Relaxed structures: PtGe2

Films of PtGe2 with (100) faces were cut to different thicknesses. Each has the bulk's composition, and bare surfaces. The in-plane lattice was held at the bulk's, and all atoms relaxed.

The (100) surface of PtGe2 (Pnnm), 5.8 Å film, relaxed in PBE (GPAW):
6
Lattice="6.2666 0 0 0 2.9913 0 0 0 17.8878" pbc="T T F"
Ge 4.034 0 6.519
Pt 6.211 0 7.666
Ge 2.288 0 8.39
Ge 5.422 1.496 9.498
Pt 3.078 1.496 10.222
Ge 0.9 1.496 11.369

The (100) surface of PtGe2 (Pnnm), 8.7 Å film, relaxed in PBE (GPAW):
9
Lattice="6.2666 0 0 0 2.9913 0 0 0 20.8027" pbc="T T F"
Ge 4.118 0 6.411
Pt 0.014 0 7.643
Ge 2.425 0 8.384
Ge 5.425 1.496 9.399
Pt 3.133 1.496 10.401
Ge 0.841 1.496 11.404
Ge 3.841 0 12.419
Pt 6.253 0 13.16
Ge 2.149 0 14.391

The (100) surface of PtGe2 (Pnnm), 11.7 Å film, relaxed in PBE (GPAW):
12
Lattice="6.2666 0 0 0 2.9913 0 0 0 23.7176" pbc="T T F"
Ge 4.051 0 6.496
Pt 6.232 0 7.663
Ge 2.353 0 8.421
Ge 5.405 1.496 9.435
Pt 3.102 1.496 10.435
Ge 0.79 1.496 11.375
Ge 3.923 0 12.343
Pt 6.235 0 13.282
Ge 2.272 0 14.282
Ge 5.486 1.496 15.296
Pt 3.099 1.496 16.055
Ge 0.918 1.496 17.222

The (100) surface of PtGe2 (Pnnm), 14.6 Å film, relaxed in PBE (GPAW):
15
Lattice="6.2666 0 0 0 2.9913 0 0 0 26.6325" pbc="T T F"
Ge 4.145 0 6.45
Pt 0.049 0 7.666
Ge 2.453 0 8.4
Ge 5.484 1.496 9.433
Pt 3.172 1.496 10.415
Ge 0.859 1.496 11.409
Ge 3.939 0 12.339
Pt 0 0 13.316
Ge 2.328 0 14.293
Ge 5.408 1.496 15.223
Pt 3.095 1.496 16.217
Ge 0.782 1.496 17.199
Ge 3.814 0 18.233
Pt 6.218 0 18.966
Ge 2.122 0 20.182
